Relaxed structures: PtNiAl3

Films of PtNiAl3 with (11-20) faces were cut to different thicknesses. Each has the bulk's composition, and bare surfaces. The in-plane lattice was held at the bulk's, and all atoms relaxed.

The (11-20) surface of PtNiAl3 (P3m1), 4.1 Å film, relaxed in PBE (VASP):
10
Lattice="5.0864 0 0 0 7.1806 0 0 0 15.0729" pbc="T T F"
Al 0.038 3.626 6.449
Pt 4.299 1.175 6.5
Al 1.774 1.129 6.591
Ni 0.786 6.008 6.593
Al 3.276 6.014 6.568
Ni 0.786 2.417 8.48
Al 3.276 2.423 8.505
Al 1.774 4.72 8.482
Al 0.038 0.035 8.624
Pt 4.299 4.766 8.573

The (11-20) surface of PtNiAl3 (P3m1), 6.2 Å film, relaxed in PBE (VASP):
15
Lattice="5.0864 0 0 0 7.1806 0 0 0 17.1457" pbc="T T F"
Al 0.078 3.611 6.452
Al 3.247 6.026 6.533
Al 1.78 1.128 6.56
Pt 4.309 1.199 6.575
Ni 0.766 5.98 6.6
Al 0.093 -0.001 8.573
Ni 0.808 2.442 8.573
Al 3.249 2.395 8.573
Pt 4.254 4.746 8.573
Al 1.753 4.794 8.573
Ni 0.766 5.98 10.546
Al 1.78 1.128 10.586
Pt 4.309 1.199 10.571
Al 3.247 6.026 10.613
Al 0.078 3.611 10.694

The (11-20) surface of PtNiAl3 (P3m1), 8.3 Å film, relaxed in PBE (VASP):
20
Lattice="5.0864 0 0 0 7.1806 0 0 0 19.2186" pbc="T T F"
Al 1.779 1.12 6.528
Al 0.077 3.611 6.462
Al 3.256 6.021 6.515
Pt 4.316 1.2 6.553
Ni 0.758 5.974 6.594
Al 3.237 2.392 8.533
Al 0.094 0.003 8.571
Ni 0.799 2.422 8.598
Al 1.764 4.801 8.554
Pt 4.265 4.77 8.62
Pt 4.265 1.179 10.599
Al 0.094 3.593 10.648
Ni 0.799 6.012 10.621
Al 1.764 1.211 10.665
Al 3.237 5.982 10.686
Ni 0.758 2.383 12.624
Al 3.256 2.43 12.704
Al 1.779 4.71 12.69
Pt 4.316 4.791 12.665
Al 0.077 0.021 12.757
